Relaxed structures: RbSe

In RbSe, one Rb atom in 18 (site 1 of 2) was replaced by K or Cs. All runs used one cell of 36 atoms, in which the atoms and the lattice relaxed.

RbSe (P31m), relaxed in HSE06 (VASP):
{"group": "P31m", "cell": {"a": 9.344, "c": 6.323}, "sites": [["Rb", "3c", 0, 0.3531, 0.5001], ["Rb", "3c", 0, 0.6881, 0.9999], ["Se", "1a", 0, 0, 0.3108], ["Se", "1a", 0, 0, 0.689], ["Se", "2b", "1/3", "2/3", 0.1902], ["Se", "2b", "1/3", "2/3", 0.8098]]}

K substituting for Rb (site 1 of 2) in RbSe (P31m), 1 in 18, relaxed in r2SCAN (VASP):
36
Lattice="-4.6543 8.0751 -6.2489 9.3092 0 -6.2493 -4.6543 -8.0751 -6.2489" pbc="T T T"
Se -0.001 0 -16.813
Rb 1.634 -2.858 -15.617
Rb -3.291 0 -15.607
Rb 1.634 2.858 -15.617
Se 0.002 0 -14.408
Rb 3.182 -5.571 -12.509
Rb -1.441 -2.544 -12.487
Rb -6.406 0 -12.498
Rb 2.914 0 -12.488
Rb -1.441 2.544 -12.487
Rb 3.182 5.571 -12.509
Se -0.035 -5.45 -11.296
Se -4.651 -2.685 -11.278
Se 4.65 -2.709 -11.291
Se -4.651 2.685 -11.278
Se 4.65 2.709 -11.291
Se -0.035 5.45 -11.296
Se 0.01 0 -10.549
Rb -3.007 -5.231 -9.379
Rb 1.634 -2.863 -9.373
Rb -3.268 0 -9.358
Rb 6.033 0 -9.405
Rb 1.634 2.863 -9.373
Rb -3.007 5.231 -9.379
Se 0.056 0 -8.141
Se -4.659 -2.7 -7.462
Se 4.615 -2.628 -7.468
Se 4.615 2.628 -7.468
Se -4.659 2.7 -7.462
Se 0.007 -5.385 -7.45
Se 0.007 5.385 -7.45
K 2.93 0 -6.259
Rb -1.444 -2.526 -6.248
Rb -1.444 2.526 -6.248
Se 0.055 0 -4.367
Se 0.006 0 -1.959

K substituting for Rb (site 1 of 2) in RbSe (P31m), 1 in 18, relaxed in PBEsol (VASP):
36
Lattice="-4.6324 8.0324 -6.0106 9.2653 0 -6.0109 -4.6324 -8.0324 -6.0106" pbc="T T T"
Se 0.003 0 -16.22
Rb 1.611 -2.812 -15.02
Rb -3.238 0 -15.012
Rb 1.611 2.812 -15.02
Se 0.004 0 -13.808
Rb 3.149 -5.507 -12.031
Rb -1.456 -2.564 -12.013
Rb -6.334 0 -12.025
Rb 2.94 0 -12.008
Rb -1.456 2.564 -12.013
Rb 3.149 5.507 -12.031
Se -0.033 -5.418 -10.818
Se -4.629 -2.67 -10.801
Se 4.631 -2.698 -10.81
Se -4.629 2.67 -10.801
Se 4.631 2.698 -10.81
Se -0.033 5.418 -10.818
Se 0.005 0 -10.2
Rb -3.011 -5.232 -9.02
Rb 1.609 -2.816 -9.018
Rb -3.221 0 -9.002
Rb 6.038 0 -9.045
Rb 1.609 2.816 -9.018
Rb -3.011 5.232 -9.02
Se 0.049 0 -7.785
Se 0.009 -5.351 -7.215
Se -4.637 -2.684 -7.224
Se 4.596 -2.615 -7.231
Se 4.596 2.615 -7.231
Se -4.637 2.684 -7.224
Se 0.009 5.351 -7.215
Rb -1.458 -2.545 -6.009
K 2.946 0 -6.02
Rb -1.458 2.545 -6.009
Se 0.05 0 -4.247
Se 0.003 0 -1.833

K substituting for Rb (site 1 of 2) in RbSe (P31m), 1 in 18, relaxed in HSE06 (VASP):
36
Lattice="-4.6554 8.0755 -6.3185 9.3104 0 -6.3183 -4.6554 -8.0755 -6.3185" pbc="T T T"
Se -0.002 0 -16.983
Rb 1.637 -2.86 -15.793
Rb -3.298 0 -15.784
Rb 1.637 2.86 -15.793
Se -0.001 0 -14.592
Rb 3.187 -5.574 -12.647
Rb -1.44 -2.536 -12.628
Rb -6.413 0 -12.638
Rb 2.906 0 -12.63
Rb -1.44 2.536 -12.628
Rb 3.187 5.574 -12.647
Se -0.033 -5.443 -11.441
Se -4.652 -2.686 -11.426
Se 4.65 -2.706 -11.438
Se -4.652 2.686 -11.426
Se 4.65 2.706 -11.438
Se -0.033 5.443 -11.441
Se 0.01 0 -10.644
Rb -3.006 -5.229 -9.484
Rb 1.639 -2.863 -9.47
Rb -3.275 0 -9.463
Rb 6.025 0 -9.502
Rb 1.639 2.863 -9.47
Rb -3.006 5.229 -9.484
Se 0.051 0 -8.251
Se 0.006 -5.386 -7.512
Se -4.66 -2.7 -7.524
Se 4.62 -2.634 -7.526
Se 4.62 2.634 -7.526
Se -4.66 2.7 -7.524
Se 0.006 5.386 -7.512
Rb -1.443 -2.521 -6.319
K 2.929 0 -6.326
Rb -1.443 2.521 -6.319
Se 0.048 0 -4.395
Se 0.004 0 -2.003

Cs substituting for Rb (site 1 of 2) in RbSe (P31m), 1 in 18, relaxed in r2SCAN (VASP):
36
Lattice="-4.6988 8.1173 -6.2485 9.3975 0 -6.2484 -4.6988 -8.1173 -6.2485" pbc="T T T"
Se 0.002 0 -16.839
Rb 1.668 -2.846 -15.63
Rb -3.3 0 -15.642
Rb 1.668 2.846 -15.63
Se -0.003 0 -14.432
Rb 3.253 -5.554 -12.483
Rb -1.487 -2.514 -12.51
Rb -6.452 0 -12.499
Rb 2.932 0 -12.508
Rb -1.487 2.514 -12.51
Rb 3.253 5.554 -12.483
Se 0.048 -5.326 -11.276
Se -4.703 -2.714 -11.3
Se 4.703 -2.684 -11.281
Se -4.703 2.714 -11.3
Se 4.703 2.684 -11.281
Se 0.048 5.326 -11.276
Se -0.012 0 -10.606
Rb -3.053 -5.254 -9.371
Rb 1.667 -2.835 -9.366
Rb -3.335 0 -9.393
Rb 1.667 2.835 -9.366
Rb -3.053 5.254 -9.371
Rb 6.072 0 -9.331
Se -0.076 0 -8.204
Se -0.01 -5.411 -7.475
Se -4.694 -2.695 -7.456
Se -4.694 2.695 -7.456
Se -0.01 5.411 -7.475
Se 4.752 -2.787 -7.449
Se 4.752 2.787 -7.449
Rb -1.486 -2.537 -6.25
Cs 2.931 0 -6.234
Rb -1.486 2.537 -6.25
Se -0.076 0 -4.279
Se -0.007 0 -1.876

Cs substituting for Rb (site 1 of 2) in RbSe (P31m), 1 in 18, relaxed in PBEsol (VASP):
36
Lattice="-4.6695 8.0746 -6.0069 9.3392 0 -6.0071 -4.6695 -8.0746 -6.0069" pbc="T T T"
Se -0.005 0 -16.238
Rb 1.638 -2.802 -15.027
Rb -3.251 0 -15.036
Rb 1.638 2.802 -15.027
Se -0.005 0 -13.824
Rb 3.212 -5.493 -12.003
Rb -1.494 -2.534 -12.024
Rb -6.377 0 -12.012
Rb 2.953 0 -12.027
Rb -1.494 2.534 -12.024
Rb 3.212 5.493 -12.003
Se 0.044 -5.303 -10.792
Se -4.673 -2.699 -10.814
Se 4.671 -2.668 -10.797
Se -4.673 2.699 -10.814
Se 4.671 2.668 -10.797
Se 0.044 5.303 -10.792
Se -0.005 0 -10.24
Rb -3.049 -5.256 -9.011
Rb 1.639 -2.794 -9.001
Rb -3.276 0 -9.027
Rb 6.07 0 -8.975
Rb 1.639 2.794 -9.001
Rb -3.049 5.256 -9.011
Se -0.063 0 -7.83
Se -0.012 -5.39 -7.234
Se 4.717 -2.768 -7.21
Se -4.665 -2.683 -7.217
Se -4.665 2.683 -7.217
Se 4.717 2.768 -7.21
Se -0.012 5.39 -7.234
Rb -1.494 -2.56 -6.009
Cs 2.962 0 -5.993
Rb -1.494 2.56 -6.009
Se -0.066 0 -4.17
Se -0.003 0 -1.76

Cs substituting for Rb (site 1 of 2) in RbSe (P31m), 1 in 18, relaxed in HSE06 (VASP):
36
Lattice="-4.6951 8.1127 -6.3278 9.3919 0 -6.3291 -4.6951 -8.1127 -6.3278" pbc="T T T"
Se 0.005 0 -17.027
Rb 1.669 -2.851 -15.823
Rb -3.299 0 -15.832
Rb 1.669 2.851 -15.823
Se 0.001 0 -14.635
Rb -1.48 -2.512 -12.67
Rb -6.454 0 -12.658
Rb 2.928 0 -12.666
Rb -1.48 2.512 -12.67
Rb 3.253 -5.561 -12.644
Rb 3.253 5.561 -12.644
Se -4.7 -2.711 -11.465
Se -4.7 2.711 -11.465
Se 0.044 -5.336 -11.447
Se 4.702 -2.687 -11.449
Se 4.702 2.687 -11.449
Se 0.044 5.336 -11.447
Se -0.013 0 -10.726
Rb -3.047 -5.244 -9.482
Rb 1.663 -2.844 -9.498
Rb -3.335 0 -9.51
Rb 6.071 0 -9.46
Rb 1.663 2.844 -9.498
Rb -3.047 5.244 -9.482
Se -0.067 0 -8.338
Se -0.008 -5.405 -7.543
Se 4.745 -2.775 -7.524
Se -4.69 -2.694 -7.526
Se -4.69 2.694 -7.526
Se 4.745 2.775 -7.524
Se -0.008 5.405 -7.543
Rb -1.477 -2.528 -6.329
Cs 2.918 0 -6.323
Rb -1.477 2.528 -6.329
Se -0.061 0 -4.309
Se -0.008 0 -1.92
